Relaxed structures: BaNi3

A uniaxial stress strained BaNi3 along [0001]. Positive strain is tensile. The atoms and the rest of the lattice relaxed, so that the only stress is the imposed one.

BaNi3 (R-3m), relaxed in LDA (VASP):
{"group": "R-3m", "cell": {"a": 4.016, "c": 15.436}, "sites": [["Ba", "3a", 0, 0, 0], ["Ni", "3b", 0, 0, 0.5], ["Ni", "6c", 0, 0, 0.1815]]}

BaNi3 (R-3m), relaxed in OFR2 (VASP):
{"group": "R-3m", "cell": {"a": 4.063, "c": 15.754}, "sites": [["Ba", "3a", 0, 0, 0], ["Ni", "3b", 0, 0, 0.5], ["Ni", "6c", 0, 0, 0.181]]}

BaNi3 (R-3m), relaxed in HSE06 (our DFT code):
{"group": "R-3m", "cell": {"a": 4.118, "c": 15.59}, "sites": [["Ba", "3a", 0, 0, 0], ["Ni", "3b", 0, 0, 0.5], ["Ni", "6c", 0, 0, 0.1809]]}

BaNi3 (R-3m), -2% uniaxial strain along [0001], relaxed in r2SCAN (our DFT code):
{"group": "R-3m", "cell": {"a": 4.091, "c": 15.631}, "sites": [["Ba", "3a", 0, 0, 0], ["Ni", "3b", 0, 0, 0.5], ["Ni", "6c", 0, 0, 0.1803]]}

BaNi3 (R-3m), -2% uniaxial strain along [0001], relaxed in PBEsol (our DFT code):
{"group": "R-3m", "cell": {"a": 4.069, "c": 15.365}, "sites": [["Ba", "3a", 0, 0, 0], ["Ni", "3b", 0, 0, 0.5], ["Ni", "6c", 0, 0, 0.1815]]}

BaNi3 (R-3m), -2% uniaxial strain along [0001], relaxed in LDA (VASP):
{"group": "R-3m", "cell": {"a": 4.023, "c": 15.127}, "sites": [["Ba", "3a", 0, 0, 0], ["Ni", "3b", 0, 0, 0.5], ["Ni", "6c", 0, 0, 0.1819]]}

BaNi3 (R-3m), -2% uniaxial strain along [0001], relaxed in r2SCAN+rVV10 (our DFT code):
{"group": "R-3m", "cell": {"a": 4.073, "c": 15.519}, "sites": [["Ba", "3a", 0, 0, 0], ["Ni", "3b", 0, 0, 0.5], ["Ni", "6c", 0, 0, 0.1808]]}

BaNi3 (R-3m), -2% uniaxial strain along [0001], relaxed in OFR2 (VASP):
{"group": "R-3m", "cell": {"a": 4.07, "c": 15.44}, "sites": [["Ba", "3a", 0, 0, 0], ["Ni", "3b", 0, 0, 0.5], ["Ni", "6c", 0, 0, 0.1813]]}

BaNi3 (R-3m), -2% uniaxial strain along [0001], relaxed in HSE06 (our DFT code):
{"group": "R-3m", "cell": {"a": 4.125, "c": 15.278}, "sites": [["Ba", "3a", 0, 0, 0], ["Ni", "3b", 0, 0, 0.5], ["Ni", "6c", 0, 0, 0.1813]]}

BaNi3 (R-3m), -1% uniaxial strain along [0001], relaxed in r2SCAN (our DFT code):
{"group": "R-3m", "cell": {"a": 4.087, "c": 15.791}, "sites": [["Ba", "3a", 0, 0, 0], ["Ni", "3b", 0, 0, 0.5], ["Ni", "6c", 0, 0, 0.1802]]}

BaNi3 (R-3m), -1% uniaxial strain along [0001], relaxed in PBEsol (our DFT code):
{"group": "R-3m", "cell": {"a": 4.066, "c": 15.522}, "sites": [["Ba", "3a", 0, 0, 0], ["Ni", "3b", 0, 0, 0.5], ["Ni", "6c", 0, 0, 0.1813]]}

BaNi3 (R-3m), -1% uniaxial strain along [0001], relaxed in LDA (VASP):
{"group": "R-3m", "cell": {"a": 4.019, "c": 15.281}, "sites": [["Ba", "3a", 0, 0, 0], ["Ni", "3b", 0, 0, 0.5], ["Ni", "6c", 0, 0, 0.1817]]}

BaNi3 (R-3m), -1% uniaxial strain along [0001], relaxed in r2SCAN+rVV10 (our DFT code):
{"group": "R-3m", "cell": {"a": 4.069, "c": 15.678}, "sites": [["Ba", "3a", 0, 0, 0], ["Ni", "3b", 0, 0, 0.5], ["Ni", "6c", 0, 0, 0.1807]]}

BaNi3 (R-3m), -1% uniaxial strain along [0001], relaxed in OFR2 (VASP):
{"group": "R-3m", "cell": {"a": 4.067, "c": 15.597}, "sites": [["Ba", "3a", 0, 0, 0], ["Ni", "3b", 0, 0, 0.5], ["Ni", "6c", 0, 0, 0.181]]}

BaNi3 (R-3m), -1% uniaxial strain along [0001], relaxed in HSE06 (our DFT code):
{"group": "R-3m", "cell": {"a": 4.121, "c": 15.434}, "sites": [["Ba", "3a", 0, 0, 0], ["Ni", "3b", 0, 0, 0.5], ["Ni", "6c", 0, 0, 0.1811]]}

BaNi3 (R-3m), +1% uniaxial strain along [0001], relaxed in r2SCAN (our DFT code):
{"group": "R-3m", "cell": {"a": 4.08, "c": 16.11}, "sites": [["Ba", "3a", 0, 0, 0], ["Ni", "3b", 0, 0, 0.5], ["Ni", "6c", 0, 0, 0.18]]}

BaNi3 (R-3m), +1% uniaxial strain along [0001], relaxed in PBEsol (our DFT code):
{"group": "R-3m", "cell": {"a": 4.059, "c": 15.835}, "sites": [["Ba", "3a", 0, 0, 0], ["Ni", "3b", 0, 0, 0.5], ["Ni", "6c", 0, 0, 0.181]]}

BaNi3 (R-3m), +1% uniaxial strain along [0001], relaxed in LDA (VASP):
{"group": "R-3m", "cell": {"a": 4.012, "c": 15.59}, "sites": [["Ba", "3a", 0, 0, 0], ["Ni", "3b", 0, 0, 0.5], ["Ni", "6c", 0, 0, 0.1814]]}

BaNi3 (R-3m), +1% uniaxial strain along [0001], relaxed in r2SCAN+rVV10 (our DFT code):
{"group": "R-3m", "cell": {"a": 4.062, "c": 15.994}, "sites": [["Ba", "3a", 0, 0, 0], ["Ni", "3b", 0, 0, 0.5], ["Ni", "6c", 0, 0, 0.1806]]}

BaNi3 (R-3m), +1% uniaxial strain along [0001], relaxed in OFR2 (VASP):
{"group": "R-3m", "cell": {"a": 4.06, "c": 15.912}, "sites": [["Ba", "3a", 0, 0, 0], ["Ni", "3b", 0, 0, 0.5], ["Ni", "6c", 0, 0, 0.181]]}

BaNi3 (R-3m), +1% uniaxial strain along [0001], relaxed in HSE06 (our DFT code):
{"group": "R-3m", "cell": {"a": 4.115, "c": 15.746}, "sites": [["Ba", "3a", 0, 0, 0], ["Ni", "3b", 0, 0, 0.5], ["Ni", "6c", 0, 0, 0.1807]]}

BaNi3 (R-3m), +2% uniaxial strain along [0001], relaxed in r2SCAN (our DFT code) (doubtful):
{"group": "R-3m", "cell": {"a": 4.077, "c": 16.269}, "sites": [["Ba", "3a", 0, 0, 0], ["Ni", "3b", 0, 0, 0.5], ["Ni", "6c", 0, 0, 0.18]]}

BaNi3 (R-3m), +2% uniaxial strain along [0001], relaxed in PBEsol (our DFT code):
{"group": "R-3m", "cell": {"a": 4.056, "c": 15.992}, "sites": [["Ba", "3a", 0, 0, 0], ["Ni", "3b", 0, 0, 0.5], ["Ni", "6c", 0, 0, 0.1809]]}

BaNi3 (R-3m), +2% uniaxial strain along [0001], relaxed in LDA (VASP):
{"group": "R-3m", "cell": {"a": 4.009, "c": 15.744}, "sites": [["Ba", "3a", 0, 0, 0], ["Ni", "3b", 0, 0, 0.5], ["Ni", "6c", 0, 0, 0.1813]]}

BaNi3 (R-3m), +2% uniaxial strain along [0001], relaxed in r2SCAN+rVV10 (our DFT code):
{"group": "R-3m", "cell": {"a": 4.059, "c": 16.153}, "sites": [["Ba", "3a", 0, 0, 0], ["Ni", "3b", 0, 0, 0.5], ["Ni", "6c", 0, 0, 0.1805]]}

BaNi3 (R-3m), +2% uniaxial strain along [0001], relaxed in OFR2 (VASP):
{"group": "R-3m", "cell": {"a": 4.057, "c": 16.07}, "sites": [["Ba", "3a", 0, 0, 0], ["Ni", "3b", 0, 0, 0.5], ["Ni", "6c", 0, 0, 0.1809]]}

BaNi3 (R-3m), +2% uniaxial strain along [0001], relaxed in HSE06 (our DFT code):
{"group": "R-3m", "cell": {"a": 4.112, "c": 15.902}, "sites": [["Ba", "3a", 0, 0, 0], ["Ni", "3b", 0, 0, 0.5], ["Ni", "6c", 0, 0, 0.1805]]}

BaNi3 (R-3m), +2% uniaxial strain along [0001], other dimensions held, relaxed in r2SCAN (our DFT code):
{"group": "R-3m", "cell": {"a": 4.083, "c": 16.269}, "sites": [["Ba", "3a", 0, 0, 0], ["Ni", "3b", 0, 0, 0.5], ["Ni", "6c", 0, 0, 0.1799]]}

BaNi3 (R-3m), +2% uniaxial strain along [0001], other dimensions held, relaxed in PBEsol (our DFT code):
{"group": "R-3m", "cell": {"a": 4.062, "c": 15.992}, "sites": [["Ba", "3a", 0, 0, 0], ["Ni", "3b", 0, 0, 0.5], ["Ni", "6c", 0, 0, 0.1808]]}

BaNi3 (R-3m), +2% uniaxial strain along [0001], other dimensions held, relaxed in LDA (VASP):
{"group": "R-3m", "cell": {"a": 4.016, "c": 15.744}, "sites": [["Ba", "3a", 0, 0, 0], ["Ni", "3b", 0, 0, 0.5], ["Ni", "6c", 0, 0, 0.1811]]}

BaNi3 (R-3m), +2% uniaxial strain along [0001], other dimensions held, relaxed in r2SCAN+rVV10 (our DFT code):
{"group": "R-3m", "cell": {"a": 4.065, "c": 16.153}, "sites": [["Ba", "3a", 0, 0, 0], ["Ni", "3b", 0, 0, 0.5], ["Ni", "6c", 0, 0, 0.1804]]}

BaNi3 (R-3m), +2% uniaxial strain along [0001], other dimensions held, relaxed in OFR2 (VASP):
{"group": "R-3m", "cell": {"a": 4.063, "c": 16.07}, "sites": [["Ba", "3a", 0, 0, 0], ["Ni", "3b", 0, 0, 0.5], ["Ni", "6c", 0, 0, 0.1808]]}

BaNi3 (R-3m), +2% uniaxial strain along [0001], other dimensions held, relaxed in HSE06 (our DFT code):
{"group": "R-3m", "cell": {"a": 4.118, "c": 15.902}, "sites": [["Ba", "3a", 0, 0, 0], ["Ni", "3b", 0, 0, 0.5], ["Ni", "6c", 0, 0, 0.1804]]}
